Relaxed structures from a DFT study of Ca on Dy's site in Dy2O3 (Ia-3)

They can include metastable forms and reference structures, such as a clean host or a free molecule. Learned potentials proposed many of the starting structures, and made any amorphous part.

A periodic cell (CaDy31O48, charge -1), relaxed in r2SCAN:
80
Lattice="0 0 -10.5989 0 10.5989 0 10.5989 0 0" pbc="T T T"
Dy 7.956 7.615 -10.588
Dy 2.633 8.296 -10.596
O 3.798 1.371 -9.554
O 6.789 3.928 -9.557
O 1.495 6.656 -9.56
O 9.05 9.188 -9.494
O 9.493 1.544 -9.191
O 1.044 3.799 -9.23
O 6.34 6.79 -9.226
O 4.276 9.104 -9.226
O 6.655 1.04 -9.105
O 3.929 4.258 -9.102
O 9.221 6.322 -9.109
O 1.409 9.495 -9.056
Dy 5.295 2.645 -8.299
Dy 10.591 7.965 -8.301
Dy 8.295 0.006 -7.967
Dy 2.301 5.296 -7.956
Dy 7.605 5.293 -7.956
Dy 2.984 10.585 -7.96
Dy 10.586 2.641 -7.616
Dy 5.305 7.953 -7.609
O 1.372 1.044 -6.802
O 9.223 4.256 -6.794
O 3.928 6.342 -6.802
O 6.67 9.554 -6.793
O 4.258 1.5 -6.671
O 6.341 3.8 -6.672
O 1.043 6.79 -6.675
O 9.558 9.102 -6.659
O 9.104 1.376 -6.324
O 1.498 3.93 -6.343
O 6.798 6.669 -6.344
O 3.806 9.223 -6.345
Dy 5.298 0 -5.301
Dy 10.598 0 -5.303
Dy 2.644 2.302 -5.305
Dy 7.952 2.991 -5.296
Dy -0.001 5.299 -5.302
Dy 5.297 5.299 -5.302
Dy 2.644 7.606 -5.309
Dy 7.952 8.296 -5.3
O 6.79 1.376 -4.26
O 3.798 3.929 -4.26
O 9.097 6.667 -4.262
O 1.492 9.224 -4.282
O 1.039 1.495 -3.944
O 9.554 3.808 -3.93
O 4.255 6.799 -3.932
O 6.339 9.097 -3.933
O 3.926 1.044 -3.811
O 6.669 4.257 -3.803
O 1.375 6.342 -3.81
O 9.225 9.553 -3.801
Dy 5.291 2.645 -2.996
Dy 0.013 7.957 -2.987
Dy 7.612 0.014 -2.644
Dy 2.992 5.305 -2.648
Dy 8.295 5.302 -2.647
Dy 2.3 10.592 -2.636
Dy 0.005 2.633 -2.304
Dy 5.301 7.953 -2.305
O 9.186 1.106 -1.549
O 1.374 4.277 -1.496
O 6.667 6.34 -1.503
O 3.941 9.558 -1.498
O 6.319 1.495 -1.376
O 4.255 3.807 -1.378
O 9.552 6.801 -1.375
O 1.106 9.051 -1.414
O 1.543 1.409 -1.106
O 9.102 3.942 -1.042
O 3.807 6.671 -1.046
O 6.799 9.228 -1.05
Ca 0 0.003 0
Dy 5.298 -0.001 -0.002
Dy 7.964 2.302 -0.008
Dy 2.641 2.984 -0.014
Dy -0.001 5.299 -0.003
Dy 5.298 5.299 -0.003

A periodic cell (CaDy31O48, charge +1), relaxed in r2SCAN:
80
Lattice="0 0 -10.5989 0 10.5989 0 10.5989 0 0" pbc="T T T"
Dy 0.013 5.286 -10.594
Dy 7.933 7.64 -10.588
Dy 2.94 8.083 -10.52
O 1.305 9.454 -9.671
O 3.804 1.378 -9.572
O 6.793 3.931 -9.55
O 1.536 6.644 -9.517
O 9.023 9.234 -9.481
O 9.408 1.625 -9.169
O 1.045 3.791 -9.22
O 6.311 6.794 -9.233
O 4.285 9.113 -9.164
O 6.634 1.043 -9.116
O 3.939 4.271 -9.116
O 9.224 6.355 -9.09
Dy 10.544 7.929 -8.366
Dy 5.304 2.665 -8.307
Dy 8.269 0.028 -7.944
Dy 3.066 0.062 -7.943
Dy 2.318 5.283 -7.934
Dy 7.604 5.291 -7.947
Dy 10.572 2.647 -7.61
Dy 5.319 7.932 -7.57
O 1.358 0.947 -6.878
O 9.218 4.255 -6.804
O 3.921 6.355 -6.778
O 6.67 9.556 -6.782
O 4.236 1.464 -6.708
O 6.339 3.794 -6.677
O 1.038 6.824 -6.684
O 9.595 9.1 -6.679
O 9.136 1.358 -6.278
O 1.488 3.905 -6.337
O 6.816 6.663 -6.335
O 3.77 9.241 -6.333
Dy 2.641 2.304 -5.314
Dy 7.955 2.991 -5.296
Dy 0.004 5.296 -5.336
Dy 5.3 5.291 -5.308
Dy 2.637 7.617 -5.278
Dy 7.964 8.305 -5.326
Dy 0.006 10.584 -5.277
Dy 5.308 10.582 -5.294
O 6.774 1.373 -4.277
O 3.803 3.9 -4.292
O 9.13 6.694 -4.247
O 1.069 1.502 -3.965
O 9.551 3.836 -3.95
O 6.348 9.096 -3.959
O 1.502 9.204 -4.019
O 4.247 6.782 -3.95
O 3.92 1.036 -3.799
O 6.674 4.261 -3.798
O 1.354 6.329 -3.814
O 9.229 9.529 -3.793
Dy 5.302 2.652 -3.01
Dy 10.521 7.862 -3.023
Dy 7.602 0.021 -2.67
Dy 2.993 5.262 -2.688
Dy 2.388 0.08 -2.601
Dy 8.29 5.293 -2.646
Dy 5.341 7.926 -2.359
Dy 0.007 2.681 -2.349
O 9.146 1.179 -1.611
O 1.372 4.3 -1.493
O 6.699 6.35 -1.505
O 3.921 9.467 -1.48
O 6.295 1.487 -1.388
O 4.252 3.779 -1.397
O 9.576 6.829 -1.351
O 1.504 1.438 -1.12
O 3.881 6.584 -1.118
O 6.797 9.235 -1.072
O 9.101 3.971 -1.044
O 1.111 9.109 -0.59
Dy 5.322 0.012 -0.013
Ca 10.391 0.249 -0.015
Dy 7.908 2.353 -0.03
Dy 2.638 2.995 -0.018
Dy 5.342 5.248 -0.034

A periodic cell (CaDy31O48, charge +2, atomic moments summing to 0.9 μB), relaxed in r2SCAN:
80
Lattice="0 0 -10.5989 0 10.5989 0 10.5989 0 0" pbc="T T T"
Dy 0.008 5.291 -10.591
Dy 7.932 7.631 -10.588
Dy 2.951 8.074 -10.506
O 3.792 1.376 -9.584
O 1.325 9.488 -9.614
O 6.784 3.933 -9.55
O 1.534 6.647 -9.514
O 9.02 9.24 -9.471
O 9.377 1.649 -9.162
O 1.041 3.79 -9.224
O 6.308 6.793 -9.236
O 4.297 9.12 -9.165
O 6.625 1.049 -9.118
O 3.93 4.273 -9.12
O 9.226 6.36 -9.091
Dy 10.554 7.928 -8.359
Dy 5.295 2.672 -8.305
Dy 3.046 0.049 -7.951
Dy 7.602 5.295 -7.951
Dy 8.257 0.043 -7.93
Dy 2.317 5.28 -7.93
Dy 10.567 2.656 -7.604
Dy 5.318 7.934 -7.569
O 1.352 0.959 -6.874
O 9.213 4.261 -6.796
O 3.912 6.356 -6.779
O 6.67 9.561 -6.782
O 4.224 1.462 -6.723
O 6.334 3.796 -6.68
O 1.03 6.831 -6.682
O 9.595 9.104 -6.687
O 9.133 1.361 -6.281
O 1.482 3.912 -6.34
O 6.813 6.667 -6.339
O 3.764 9.243 -6.339
Dy 2.64 2.305 -5.324
Dy 7.944 2.993 -5.3
Dy 5.301 5.293 -5.313
Dy 10.597 5.3 -5.334
Dy 2.641 7.627 -5.278
Dy 7.96 8.303 -5.325
Dy 0.012 10.585 -5.273
Dy 5.297 10.59 -5.303
O 6.768 1.375 -4.284
O 3.804 3.905 -4.297
O 9.133 6.701 -4.245
O 1.068 1.502 -3.956
O 9.552 3.838 -3.951
O 4.247 6.787 -3.954
O 6.345 9.099 -3.965
O 1.499 9.206 -4.021
O 3.914 1.038 -3.803
O 6.677 4.266 -3.802
O 1.355 6.329 -3.814
O 9.23 9.532 -3.797
Dy 5.301 2.657 -3.018
Dy 10.521 7.866 -3.027
Dy 7.601 0.026 -2.682
Dy 2.996 5.262 -2.695
Dy 2.396 0.068 -2.608
Dy 8.286 5.304 -2.65
Dy 10.592 2.686 -2.357
Dy 5.338 7.924 -2.366
O 9.138 1.189 -1.62
O 1.371 4.287 -1.5
O 6.702 6.357 -1.503
O 3.917 9.46 -1.48
O 6.29 1.486 -1.394
O 4.248 3.779 -1.401
O 9.586 6.841 -1.348
O 1.5 1.437 -1.124
O 3.882 6.583 -1.122
O 6.803 9.235 -1.075
O 9.096 3.98 -1.048
O 1.131 9.138 -0.503
Dy 5.313 0.007 -0.022
Ca 10.375 0.258 -0.004
Dy 7.894 2.367 -0.045
Dy 2.643 3.009 -0.014
Dy 5.343 5.249 -0.038

A periodic cell (CaDy31O48, charge -1), relaxed in r2SCAN:
80
Lattice="0 0 -10.5989 0 10.5989 0 10.5989 0 0" pbc="T T T"
Dy 5.295 5.301 -10.596
Dy 2.65 8.299 -10.585
Dy 0.007 10.588 -10.592
Dy 5.283 10.594 -10.581
O 3.863 1.423 -9.637
O 6.799 3.925 -9.562
O 1.494 6.658 -9.562
O 9.082 9.224 -9.556
O 4.291 9.052 -9.269
O 9.551 1.497 -9.23
O 1.04 3.8 -9.23
O 6.354 6.783 -9.227
O 6.683 1.042 -9.105
O 3.921 4.271 -9.106
O 9.226 6.336 -9.111
O 1.334 9.513 -9.145
Dy 5.282 2.632 -8.3
Dy 0.001 7.954 -8.299
Ca 2.975 0.003 -7.951
Dy 8.291 0 -7.951
Dy 2.301 5.3 -7.951
Dy 7.6 5.301 -7.952
Dy 0.002 2.645 -7.604
Dy 5.279 7.97 -7.605
O 1.333 1.087 -6.752
O 9.226 4.263 -6.792
O 3.921 6.327 -6.795
O 6.684 9.557 -6.799
O 6.357 3.815 -6.675
O 1.039 6.801 -6.671
O 9.554 9.103 -6.671
O 4.295 1.553 -6.632
O 9.083 1.375 -6.343
O 1.494 3.942 -6.339
O 6.798 6.675 -6.341
O 3.853 9.179 -6.269
Dy 0.006 0.011 -5.31
Dy 5.282 0.005 -5.322
Dy 2.65 2.302 -5.318
Dy 7.944 2.995 -5.303
Dy 0.001 5.303 -5.301
Dy 5.296 5.296 -5.308
Dy 2.66 7.611 -5.3
Dy 7.944 8.298 -5.303
O 3.804 3.93 -4.253
O 9.094 6.673 -4.257
O 1.487 9.226 -4.258
O 6.802 1.381 -4.249
O 1.038 1.495 -3.914
O 9.551 3.806 -3.927
O 4.259 6.786 -3.923
O 6.349 9.1 -3.928
O 3.921 1.046 -3.798
O 6.672 4.257 -3.802
O 1.363 6.341 -3.795
O 9.22 9.553 -3.804
Dy 5.297 2.644 -2.997
Dy 10.597 7.955 -2.997
Dy 2.301 0 -2.652
Dy 7.6 0 -2.654
Dy 2.992 5.299 -2.652
Dy 8.291 5.299 -2.651
Dy 10.595 2.644 -2.307
Dy 5.296 7.952 -2.309
O 9.219 1.047 -1.503
O 1.365 4.255 -1.508
O 6.67 6.339 -1.501
O 3.921 9.552 -1.509
O 6.35 1.497 -1.379
O 4.259 3.81 -1.382
O 9.551 6.793 -1.377
O 1.038 9.105 -1.391
O 6.804 9.217 -1.061
O 1.485 1.374 -1.047
O 9.096 3.926 -1.047
O 3.803 6.667 -1.049
Dy 7.943 2.301 -0.003
Dy 2.661 2.988 -0.003
Dy 0.002 5.295 -0.003
Dy 7.942 7.604 -0.001

A periodic cell (CaDy31O48, charge +1), relaxed in r2SCAN:
80
Lattice="0 0 -10.5989 0 10.5989 0 10.5989 0 0" pbc="T T T"
Dy 5.325 5.296 -10.592
Dy 7.953 7.617 -10.595
O 3.881 1.424 -9.643
O 6.791 3.931 -9.554
O 9.142 9.225 -9.558
O 1.49 6.797 -9.506
O 9.495 1.545 -9.259
O 4.234 9.041 -9.275
O 1.038 3.839 -9.246
O 6.358 6.794 -9.225
O 6.674 1.036 -9.097
O 3.921 4.28 -9.111
O 9.236 6.344 -9.081
O 1.036 10.114 -8.528
Dy 5.289 2.651 -8.299
Dy 10.531 7.912 -8.213
Ca 3.201 0.001 -7.95
Dy 8.299 0 -7.948
Dy 2.305 5.299 -7.948
Dy 7.597 5.3 -7.948
Dy 10.532 2.687 -7.683
Dy 5.289 7.948 -7.598
O 1.036 0.485 -7.369
O 9.236 4.255 -6.817
O 3.92 6.318 -6.786
O 6.674 9.563 -6.8
O 6.357 3.805 -6.673
O 1.038 6.759 -6.651
O 4.235 1.557 -6.622
O 9.495 9.055 -6.637
O 1.49 3.801 -6.39
O 9.142 1.374 -6.339
O 6.79 6.668 -6.343
O 3.882 9.174 -6.254
Dy 7.953 2.983 -5.302
Dy 0.009 5.277 -5.284
Dy 5.324 5.303 -5.305
Dy 2.675 7.605 -5.289
Dy 7.925 8.262 -5.287
Dy 10.547 10.52 -5.269
Dy 5.309 10.596 -5.295
Dy 2.764 2.387 -5.219
O 6.822 1.376 -4.244
O 3.824 3.934 -4.236
O 9.132 6.663 -4.248
O 1.49 9.215 -4.217
O 1.066 1.488 -4.04
O 9.557 3.797 -3.935
O 4.271 6.781 -3.924
O 6.363 9.115 -3.923
O 3.951 1.068 -3.759
O 6.687 4.257 -3.802
O 1.377 6.329 -3.788
O 9.242 9.539 -3.794
Dy 5.345 2.651 -2.961
Dy 0.016 7.93 -2.962
Dy 2.328 0 -2.649
Dy 7.615 0 -2.649
Dy 3.007 5.3 -2.649
Dy 8.3 5.299 -2.649
Dy 0.016 2.669 -2.336
Dy 5.345 7.948 -2.337
O 9.242 1.06 -1.504
O 1.378 4.269 -1.51
O 6.688 6.342 -1.496
O 3.951 9.532 -1.539
O 6.362 1.483 -1.375
O 4.271 3.817 -1.374
O 9.557 6.801 -1.363
O 1.066 9.111 -1.257
O 1.49 1.385 -1.081
O 3.825 6.663 -1.062
O 6.822 9.223 -1.054
O 9.132 3.935 -1.049
Dy 2.764 8.21 -0.081
Dy 5.309 0.002 -0.003
Dy 10.546 0.08 -0.029
Dy 7.925 2.337 -0.011
Dy 2.675 2.994 -0.009
Dy 0.009 5.322 -0.014

A periodic cell (CaDy31O48, atomic moments summing to 0.9 μB), relaxed in r2SCAN:
80
Lattice="0 0 -10.5989 0 10.5989 0 10.5989 0 0" pbc="T T T"
Dy 5.297 5.3 -10.596
Dy 2.651 8.294 -10.592
Dy 0.009 10.593 -10.595
Dy 5.292 10.597 -10.585
O 3.857 1.417 -9.618
O 6.798 3.928 -9.555
O 1.499 6.659 -9.558
O 9.093 9.226 -9.559
O 4.287 9.052 -9.258
O 9.559 1.496 -9.227
O 1.046 3.801 -9.226
O 6.353 6.788 -9.222
O 6.684 1.042 -9.103
O 3.927 4.265 -9.1
O 9.227 6.34 -9.107
O 1.337 9.515 -9.137
Dy 5.292 2.633 -8.3
Dy 0.003 7.949 -8.292
Ca 2.971 0.003 -7.948
Dy 8.294 0.003 -7.949
Dy 2.307 5.298 -7.948
Dy 7.608 5.298 -7.948
Dy 0.002 2.65 -7.606
Dy 5.291 7.964 -7.598
O 1.339 1.087 -6.756
O 9.227 4.262 -6.79
O 3.928 6.334 -6.797
O 6.685 9.556 -6.794
O 6.35 3.809 -6.672
O 1.048 6.799 -6.672
O 9.559 9.103 -6.673
O 4.294 1.55 -6.635
O 9.093 1.375 -6.343
O 1.499 3.938 -6.339
O 6.8 6.669 -6.34
O 3.86 9.184 -6.275
Dy 0.009 0.008 -5.303
Dy 5.291 0.004 -5.312
Dy 2.653 2.305 -5.307
Dy 7.948 2.991 -5.296
Dy 0.004 5.303 -5.298
Dy 5.296 5.297 -5.3
Dy 2.661 7.611 -5.298
Dy 7.951 8.295 -5.297
O 3.803 3.931 -4.251
O 9.1 6.671 -4.254
O 1.494 9.226 -4.256
O 6.805 1.379 -4.245
O 1.046 1.492 -3.914
O 9.556 3.804 -3.927
O 4.261 6.789 -3.923
O 6.354 9.102 -3.922
O 3.928 1.045 -3.797
O 6.673 4.256 -3.8
O 1.369 6.344 -3.796
O 9.227 9.553 -3.801
Dy 5.298 2.644 -2.989
Dy 0.001 7.951 -2.994
Dy 2.31 0.001 -2.65
Dy 7.609 0 -2.649
Dy 2.991 5.299 -2.649
Dy 8.293 5.298 -2.649
Dy 0.003 2.647 -2.307
Dy 5.3 7.954 -2.308
O 9.23 1.044 -1.497
O 1.37 4.254 -1.501
O 6.673 6.343 -1.496
O 3.929 9.553 -1.502
O 6.354 1.495 -1.375
O 4.259 3.81 -1.375
O 9.555 6.794 -1.373
O 1.045 9.105 -1.387
O 1.496 1.373 -1.041
O 9.101 3.927 -1.046
O 3.804 6.67 -1.047
O 6.806 9.219 -1.049
Dy 7.951 2.306 -0.001
Dy 2.66 2.99 0
Dy 0.003 5.293 -0.002
Dy 7.948 7.603 -0.002

A periodic cell (CaDy31O48, charge +2, atomic moments summing to 0.9 μB), relaxed in r2SCAN:
80
Lattice="0 0 -10.5989 0 10.5989 0 10.5989 0 0" pbc="T T T"
Dy 7.957 7.616 -10.597
O 3.877 1.423 -9.645
O 9.145 9.226 -9.556
O 6.788 3.932 -9.549
O 1.487 6.799 -9.502
O 9.487 1.544 -9.26
O 4.234 9.046 -9.273
O 1.04 3.843 -9.25
O 6.356 6.797 -9.224
O 6.667 1.039 -9.096
O 3.921 4.276 -9.11
O 9.231 6.343 -9.081
O 1.032 10.115 -8.525
Dy 5.292 2.654 -8.293
Dy 10.526 7.905 -8.207
Dy 8.297 0 -7.947
Dy 2.303 5.3 -7.948
Dy 7.596 5.3 -7.949
Ca 3.196 10.598 -7.946
Dy 10.526 2.695 -7.689
Dy 5.293 7.949 -7.601
O 1.033 0.485 -7.372
O 9.23 4.256 -6.819
O 3.92 6.323 -6.787
O 6.671 9.56 -6.799
O 6.352 3.803 -6.671
O 4.237 1.552 -6.623
O 1.04 6.756 -6.647
O 9.491 9.056 -6.636
O 1.487 3.8 -6.395
O 9.15 1.375 -6.341
O 6.79 6.666 -6.346
O 3.876 9.174 -6.255
Dy 5.312 -0.001 -5.289
Dy 7.954 2.981 -5.3
Dy 0.008 5.273 -5.284
Dy 5.327 5.304 -5.299
Dy 2.67 7.602 -5.287
Dy 7.927 8.255 -5.284
Dy 10.542 10.517 -5.265
Dy 2.762 2.391 -5.218
O 6.824 1.376 -4.247
O 3.827 3.935 -4.234
O 9.135 6.661 -4.247
O 1.493 9.212 -4.219
O 1.066 1.486 -4.038
O 9.557 3.795 -3.935
O 4.27 6.783 -3.927
O 6.366 9.116 -3.922
O 3.95 1.067 -3.762
O 6.689 4.256 -3.803
O 1.38 6.327 -3.786
O 9.246 9.533 -3.792
Dy 5.345 2.649 -2.959
Dy 0.014 7.928 -2.956
Dy 7.621 0.001 -2.652
Dy 3.012 5.299 -2.649
Dy 8.3 5.301 -2.649
Dy 2.334 10.597 -2.649
Dy 0.014 2.671 -2.34
Dy 5.347 7.947 -2.339
O 9.246 1.064 -1.508
O 1.381 4.269 -1.511
O 6.69 6.345 -1.497
O 3.953 9.531 -1.536
O 6.365 1.481 -1.377
O 4.272 3.817 -1.372
O 9.558 6.801 -1.363
O 1.067 9.115 -1.257
O 1.494 1.389 -1.077
O 9.133 3.937 -1.052
O 3.828 6.663 -1.065
O 6.828 9.222 -1.056
Dy 2.762 8.206 -0.081
Dy 10.537 0.081 -0.033
Dy 7.923 2.344 -0.015
Dy 2.671 3.002 -0.012
Dy 0.006 5.326 -0.014
Dy 5.33 5.295 0.001
Dy 5.319 10.593 -0.01

A periodic cell (CaDy63O96, charge -1), relaxed in r2SCAN:
160
Lattice="-10.5989 -10.5989 0 -10.5989 0 -10.5989 0 -10.5989 -10.5989" pbc="T T T"
O -12.146 -12.012 -20.087
O -14.856 -14.405 -19.824
O -17.264 -16.938 -19.697
Dy -12.9 -10.593 -18.563
Dy -13.591 -15.898 -18.548
Dy -15.891 -13.245 -18.205
Dy -10.611 -7.956 -18.213
O -17.266 -14.851 -17.393
O -14.526 -11.642 -17.387
O -9.224 -9.549 -17.392
O -16.938 -19.697 -17.264
O -14.851 -17.393 -17.266
O -11.634 -12.093 -17.252
O -19.697 -17.265 -16.939
O -14.398 -14.524 -16.939
O -12.087 -9.225 -16.917
Dy -13.245 -18.205 -15.89
Dy -15.897 -15.897 -15.897
Dy -18.548 -13.591 -15.898
Dy -13.243 -12.899 -15.9
Dy -10.597 -10.597 -15.901
Dy -7.948 -8.288 -15.902
O -14.405 -19.824 -14.855
O -17.394 -17.266 -14.851
O -12.093 -14.522 -14.851
O -9.096 -11.971 -14.85
O -14.404 -9.224 -14.852
O -11.642 -17.387 -14.526
O -16.939 -14.398 -14.524
O -14.851 -12.094 -14.522
O -9.549 -9.1 -14.522
O -11.644 -6.796 -14.525
O -14.524 -16.939 -14.398
O -19.824 -14.856 -14.404
O -9.224 -14.852 -14.404
O -11.969 -11.64 -14.392
O -6.672 -9.553 -14.401
Dy -15.898 -18.548 -13.591
Dy -10.597 -13.248 -13.593
Dy -18.205 -15.891 -13.245
Dy -12.899 -15.9 -13.243
Dy -13.593 -10.597 -13.247
Dy -8.29 -10.598 -13.249
Dy -2.984 -10.587 -13.241
Dy -12.909 -5.295 -13.249
Dy -10.593 -18.563 -12.9
Dy -15.9 -13.243 -12.899
Dy -5.295 -13.25 -12.909
Dy -10.599 -7.949 -12.908
O -12.012 -20.087 -12.146
O -9.225 -16.917 -12.087
O -14.523 -14.851 -12.093
O -17.252 -11.634 -12.093
O -6.675 -11.649 -12.098
O -11.97 -9.555 -12.093
O -9.226 -6.348 -12.101
O -11.641 -14.392 -11.969
O -20.087 -12.146 -12.012
O -9.555 -12.094 -11.97
O -14.85 -9.096 -11.971
O -4.281 -9.11 -11.972
O -6.345 -6.793 -11.973
O -11.648 -3.805 -11.974
O -12.093 -17.252 -11.634
O -17.388 -14.526 -11.642
O -6.796 -14.525 -11.644
O -14.393 -11.969 -11.64
O -3.805 -11.974 -11.648
O -9.103 -9.227 -11.643
O -12.098 -6.675 -11.649
Dy -7.956 -18.214 -10.611
Dy -10.597 -15.901 -10.597
Dy -13.248 -13.593 -10.596
Dy -18.563 -12.9 -10.593
Dy -7.949 -12.908 -10.599
Dy -15.901 -10.597 -10.597
Dy -10.598 -10.598 -10.598
Dy -5.297 -10.601 -10.6
Dy -13.249 -8.29 -10.598
Dy -2.634 -8.297 -10.604
Dy -7.949 -7.604 -10.601
Dy -10.601 -5.297 -10.601
Dy -5.299 -5.299 -10.598
Dy -13.241 -2.984 -10.586
O -12.094 -11.97 -9.555
O -6.805 -9.228 -9.557
O -14.401 -6.672 -9.553
O -3.81 -6.672 -9.555
O -9.105 -3.946 -9.564
O -9.1 -14.523 -9.548
O -17.392 -9.224 -9.549
O -9.549 -17.392 -9.224
O -14.852 -14.404 -9.224
O -16.917 -12.087 -9.225
O -6.347 -12.101 -9.226
O -11.643 -9.103 -9.227
O -1.11 -9.052 -9.185
O -9.557 -6.805 -9.228
O -11.971 -14.85 -9.096
O -9.227 -11.643 -9.103
O -3.946 -9.564 -9.104
O -14.523 -9.549 -9.1
O -6.675 -6.346 -9.104
O -11.972 -4.281 -9.11
O -9.185 -1.11 -9.052
Dy -10.598 -13.249 -8.289
Dy -5.298 -7.955 -8.298
Dy -15.902 -7.948 -8.288
Dy -10.604 -2.634 -8.298
Dy -18.214 -10.611 -7.956
Dy -8.299 -5.298 -7.955
Dy -2.992 -5.307 -7.952
Dy -8.288 -15.903 -7.948
Dy -12.908 -10.599 -7.949
Dy -7.604 -10.601 -7.949
Dy -10.601 -7.949 -7.604
Dy -5.3 -2.649 -7.606
O -14.525 -11.644 -6.796
O -9.228 -9.557 -6.805
O -11.973 -6.345 -6.793
O -1.373 -6.342 -6.792
O -6.674 -4.259 -6.8
O -9.553 -14.401 -6.672
O -11.649 -12.098 -6.675
O -6.346 -9.104 -6.675
O -4.259 -6.8 -6.673
O -9.555 -3.81 -6.672
O -6.793 -11.973 -6.345
O -12.101 -9.226 -6.347
O -9.104 -6.675 -6.346
O -3.804 -3.932 -6.346
O -6.792 -1.373 -6.342
Dy -13.25 -12.91 -5.295
Dy -10.601 -10.601 -5.297
Dy -5.299 -10.599 -5.298
Dy -7.955 -8.298 -5.297
Dy -2.649 -7.606 -5.3
Dy -10.599 -5.298 -5.299
Dy -5.301 -5.3 -5.3
Dy 0.001 -5.299 -5.299
Dy -7.952 -2.992 -5.307
Dy -5.299 0 -5.298
O -9.11 -11.972 -4.281
O -6.8 -6.673 -4.259
O -1.5 -3.933 -4.259
O -9.564 -9.105 -3.945
O -6.346 -3.804 -3.932
O -4.259 -1.5 -3.933
O -11.974 -11.648 -3.805
O -6.672 -9.555 -3.81
O -3.932 -6.346 -3.804
Dy -10.587 -13.241 -2.984
Dy -5.307 -7.952 -2.992
Dy -8.298 -10.604 -2.634
Dy -7.606 -5.3 -2.649
O -3.933 -4.259 -1.5
O -6.341 -6.792 -1.373
O -9.052 -9.185 -1.11
Dy -5.299 -5.299 0.001
Ca 0 0 0
